Relaxed structures: Ca2SnBi

In Ca2SnBi, a fraction x of the Ca atoms was replaced by Ba. Every composition used one cell of 8 atoms with 4 of these sites, and the atoms and the lattice relaxed.

Ca2SnBi (P4/mmm), relaxed in r2SCAN (our DFT code):
{"group": "P4/mmm", "cell": {"a": 5.13, "c": 4.462}, "sites": [["Bi", "1c", 0.5, 0.5, 0], ["Ca", "2e", 0, 0.5, 0.5], ["Sn", "1a", 0, 0, 0]]}

Ca2SnBi (P4/mmm), relaxed in PBEsol (our DFT code):
{"group": "P4/mmm", "cell": {"a": 5.063, "c": 4.428}, "sites": [["Bi", "1c", 0.5, 0.5, 0], ["Ca", "2e", 0, 0.5, 0.5], ["Sn", "1a", 0, 0, 0]]}

Ca2SnBi (P4/mmm), relaxed in BEEF-vdW (VASP):
{"group": "P4/mmm", "cell": {"a": 5.225, "c": 4.504}, "sites": [["Bi", "1c", 0.5, 0.5, 0], ["Ca", "2e", 0, 0.5, 0.5], ["Sn", "1a", 0, 0, 0]]}

Ca2SnBi (P4/mmm), relaxed in HSE06 (our DFT code):
{"group": "P4/mmm", "cell": {"a": 5.14, "c": 4.477}, "sites": [["Bi", "1c", 0.5, 0.5, 0], ["Ca", "2e", 0, 0.5, 0.5], ["Sn", "1a", 0, 0, 0]]}

BaCa3Sn2Bi2 (Fmmm), unstable to distortion according to a learned potential, relaxed in PBEsol (our DFT code):
{"group": "Fmmm", "cell": {"a": 9.151, "b": 10.29, "c": 10.352}, "sites": [["Ba", "4a", 0, 0, 0], ["Bi", "8d", 0.25, 0, 0.25], ["Ca", "4b", 0, 0, 0.5], ["Ca", "8c", 0, 0.25, 0.25], ["Sn", "8e", 0.25, 0.25, 0]]}

BaCa3Sn2Bi2 (Fmmm), unstable to distortion according to a learned potential, relaxed in HSE06 (our DFT code):
{"group": "Fmmm", "cell": {"a": 9.248, "b": 10.479, "c": 10.503}, "sites": [["Ba", "4b", 0, 0, 0.5], ["Bi", "8e", 0.25, 0.25, 0], ["Ca", "4a", 0, 0, 0], ["Ca", "8c", 0, 0.25, 0.25], ["Sn", "8d", 0.25, 0, 0.25]]}

BaCaSnBi (Pmmm), relaxed in PBEsol (our DFT code):
{"group": "Pmmm", "cell": {"a": 4.717, "b": 5.227, "c": 5.242}, "sites": [["Ba", "1d", 0.5, 0, 0.5], ["Bi", "1g", 0, 0.5, 0.5], ["Ca", "1f", 0.5, 0.5, 0], ["Sn", "1a", 0, 0, 0]]}

BaCaSnBi (Pmmm), relaxed in BEEF-vdW (VASP):
{"group": "Pmmm", "cell": {"a": 4.779, "b": 5.42, "c": 5.433}, "sites": [["Ba", "1d", 0.5, 0, 0.5], ["Bi", "1g", 0, 0.5, 0.5], ["Ca", "1f", 0.5, 0.5, 0], ["Sn", "1a", 0, 0, 0]]}

BaCaSnBi (Pmmm), relaxed in HSE06 (our DFT code):
{"group": "Pmmm", "cell": {"a": 4.762, "b": 5.302, "c": 5.36}, "sites": [["Ba", "1d", 0.5, 0, 0.5], ["Bi", "1g", 0, 0.5, 0.5], ["Ca", "1f", 0.5, 0.5, 0], ["Sn", "1a", 0, 0, 0]]}

Ba3CaSn2Bi2 (Fmmm), unstable to distortion according to a learned potential, relaxed in PBEsol (our DFT code):
{"group": "Fmmm", "cell": {"a": 9.613, "b": 10.622, "c": 10.652}, "sites": [["Ba", "4a", 0, 0, 0], ["Ba", "8c", 0, 0.25, 0.25], ["Bi", "8d", 0.25, 0, 0.25], ["Ca", "4b", 0, 0, 0.5], ["Sn", "8e", 0.25, 0.25, 0]]}

Ba3CaSn2Bi2 (Fmmm), unstable to distortion according to a learned potential, relaxed in HSE06 (our DFT code):
{"group": "Fmmm", "cell": {"a": 9.707, "b": 10.813, "c": 10.894}, "sites": [["Ba", "4a", 0, 0, 0], ["Ba", "8c", 0, 0.25, 0.25], ["Bi", "8d", 0.25, 0, 0.25], ["Ca", "4b", 0, 0, 0.5], ["Sn", "8e", 0.25, 0.25, 0]]}

Ba2SnBi (P4/mmm), relaxed in r2SCAN (our DFT code):
{"group": "P4/mmm", "cell": {"a": 5.557, "c": 4.908}, "sites": [["Ba", "2e", 0, 0.5, 0.5], ["Bi", "1c", 0.5, 0.5, 0], ["Sn", "1a", 0, 0, 0]]}

Ba2SnBi (P4/mmm), relaxed in PBEsol (our DFT code):
{"group": "P4/mmm", "cell": {"a": 5.407, "c": 4.872}, "sites": [["Ba", "2e", 0, 0.5, 0.5], ["Bi", "1c", 0.5, 0.5, 0], ["Sn", "1a", 0, 0, 0]]}

Ba2SnBi (P4/mmm), relaxed in BEEF-vdW (VASP):
{"group": "P4/mmm", "cell": {"a": 5.621, "c": 4.93}, "sites": [["Ba", "2e", 0, 0.5, 0.5], ["Bi", "1c", 0.5, 0.5, 0], ["Sn", "1a", 0, 0, 0]]}

Ba2SnBi (P4/mmm), relaxed in HSE06 (our DFT code):
{"group": "P4/mmm", "cell": {"a": 5.526, "c": 4.921}, "sites": [["Ba", "2e", 0, 0.5, 0.5], ["Bi", "1c", 0.5, 0.5, 0], ["Sn", "1a", 0, 0, 0]]}
